Relaxed structures: Mn2Co3Si

Biaxial strain was applied to Mn2Co3Si in the (001) plane. Positive strain is tensile. Indices refer to the conventional cell of the ordered crystal (Cmmm). The atoms and the rest of the lattice relaxed, so that the only stress is the imposed one.

Mn2Co3Si (Cmmm), -3% biaxial strain in the (001) plane, spin-polarized, relaxed in PBEsol (Quantum ESPRESSO):
{"group": "Cmmm", "cell": {"a": 3.829, "b": 11.553, "c": 5.766}, "sites": [["Co", "4l", 0, 0.5, 0.2513], ["Co", "8n", 0, 0.1698, 0.261], ["Mn", "2a", 0, 0, 0], ["Mn", "2d", 0, 0, 0.5], ["Mn", "4i", 0, 0.3333, 0], ["Si", "4j", 0, 0.3389, 0.5]]}

Mn2Co3Si (Cmmm), -1.5% biaxial strain in the (001) plane, spin-polarized, relaxed in PBEsol (Quantum ESPRESSO):
{"group": "Cmmm", "cell": {"a": 3.888, "b": 11.732, "c": 5.658}, "sites": [["Co", "4l", 0, 0.5, 0.2517], ["Co", "8n", 0, 0.1698, 0.2604], ["Mn", "2a", 0, 0, 0], ["Mn", "2d", 0, 0, 0.5], ["Mn", "4i", 0, 0.3334, 0], ["Si", "4j", 0, 0.3389, 0.5]]}

Mn2Co3Si (Cmmm), +1.5% biaxial strain in the (001) plane, spin-polarized, relaxed in PBEsol (Quantum ESPRESSO):
{"group": "Cmmm", "cell": {"a": 4.006, "b": 12.089, "c": 5.476}, "sites": [["Co", "4l", 0, 0.5, 0.2521], ["Co", "8n", 0, 0.1699, 0.2595], ["Mn", "2a", 0, 0, 0], ["Mn", "2d", 0, 0, 0.5], ["Mn", "4i", 0, 0.3336, 0], ["Si", "4j", 0, 0.3392, 0.5]]}

Mn2Co3Si (Cmmm), +3% biaxial strain in the (001) plane, spin-polarized, relaxed in PBEsol (Quantum ESPRESSO):
{"group": "Cmmm", "cell": {"a": 4.065, "b": 12.268, "c": 5.396}, "sites": [["Co", "4l", 0, 0.5, 0.2523], ["Co", "8n", 0, 0.17, 0.2591], ["Mn", "2a", 0, 0, 0], ["Mn", "2d", 0, 0, 0.5], ["Mn", "4i", 0, 0.3337, 0], ["Si", "4j", 0, 0.3394, 0.5]]}

Mn2Co3Si (Cmmm), +3% biaxial strain in the (001) plane, other dimensions held, spin-polarized, relaxed in PBEsol (Quantum ESPRESSO):
{"group": "Cmmm", "cell": {"a": 4.065, "b": 12.268, "c": 5.563}, "sites": [["Co", "4l", 0, 0.5, 0.2526], ["Co", "8n", 0, 0.1702, 0.2606], ["Mn", "2a", 0, 0, 0], ["Mn", "2d", 0, 0, 0.5], ["Mn", "4i", 0, 0.3334, 0], ["Si", "4j", 0, 0.3399, 0.5]]}
